Relaxed structures: GaPO4

Superlattices of GaPO4 and BPO4 were built with (001) interfaces. Each has n planes of Ga and then n of B, and n was varied. Each stands free: its atoms and lattice relaxed, so the two kinds of layer share one in-plane lattice. The two pure crystals are given unstrained, in the same structure.

GaBP2O8 (P-4), 2 + 2 superlattice, relaxed in PBEsol (VASP):
{"group": "P-4", "cell": {"a": 4.525, "c": 14.566}, "sites": [["B", "2g", 0, 0.5, 0.1117], ["Ga", "2g", 0, 0.5, 0.6361], ["O", "4h", 0.1316, 0.7458, 0.1654], ["O", "4h", 0.1505, 0.7658, 0.7163], ["O", "4h", 0.2415, 0.3748, 0.0568], ["O", "4h", 0.276, 0.3328, 0.5606], ["P", "1c", 0.5, 0.5, 0], ["P", "1d", 0.5, 0.5, 0.5], ["P", "2e", 0, 0, 0.2235]]}
